Eu5ZrSn4O15 (R-3m)

The starting structure is that of Ba4SrSn5O15 (R-3m), with Sr replaced by Eu, Ba replaced by Eu, and the Sn on one of its sites replaced by Zr.

VASP relaxed the atoms and the lattice in PBE+U, with PBE PAW potentials (O, Zr_sv, Sn_d, Eu), a 520 eV cutoff, Gaussian smearing of 0.05 eV, U = 6 eV on Eu f and 5×5×5 k-points along the computed cell's own vectors. The spins are collinear and spin–orbit coupling is left out, so no moment has an orbital part. An atom's moment is the part within a sphere round it, so the atoms' moments needn't add up to the cell's. In a test, a search of spin orders like the one below ended with antiparallel spins for three in four known antiferromagnets, and with parallel ones for seven in eight ferromagnets.

Computing times, on virtual CPUs of a shared Intel Xeon server
Method | k-points | Work | Runs | Total CPU time
PBE+U (VASP) | 5×5×5 | 1 cell of 25 atoms, relaxed | 4 | 19 h
A total includes any relaxation, mostly from another method's geometry, and further runs for band edges, spin states, other properties or references, whose cells and meshes can differ.

A machine-learned potential finds that the relaxed structure, once disturbed, distorts and gains about 53 meV per atom or more. The PBE+U formation energy is against the pure elements, each relaxed by the same method. It includes the fitted corrections of Wang et al. (2021) that the Materials Project uses: −0.687 eV for each O. In a test on known compounds, such values lay typically 0.05 eV per atom from measured enthalpies, and over 0.18 in one case of ten. It doesn't show whether the crystal is stable against other compounds.

The crystal is trigonal, R-3m (No. 166, hexagonal axes), with a = 5.828 Å, c = 35.700 Å. These and the sites are of the conventional cell, and the computed one has 25 atoms.

Element | Site | Position | Spin moment in PBE+U (μB)
O | 9e | 0, 1/2, 0 | −0.02
O | 18h | 0.1661, 0.3322, 0.1329 | −0.02
O | 18h | 0.3345, 0.1672, 0.0665 | −0.02
Zr | 3b | 0, 0, 1/2 | 0.01
Sn | 6c | 0, 0, 0.3001 | 0.00
Sn | 6c | 0, 0, 0.0998 | 0.00
Eu | 3a | 0, 0, 0 | 6.74
Eu | 6c | 0, 0, 0.3995 | 6.74
Eu | 6c | 0, 0, 0.2011 | 6.74

Property | Method and value
Net spin moment of the 25-atom cell | PBE+U gives 35.00 μB
Formation energy | PBE+U gives −2.784 eV/atom
Volume | PBE+U gives 14.00 Å³ per atom

In PBE+U the state given has parallel spins, and a gap at the computed k-points. Its spins started with sizes of 7 μB on Eu. The crystal was first relaxed from a start with parallel spins, and two other patterns of signs were then tried at that geometry. The first state is the one given. The nearest other had antiparallel spins that don't cancel, with a net moment of 7.00 μB for this cell, and lay within 1 meV per atom of Eu of it, above or below. So small a difference leaves the true order open. The relaxation kept the symmetry of the atoms and their starting spins. Any distortions of under 0.02 Å were then averaged out.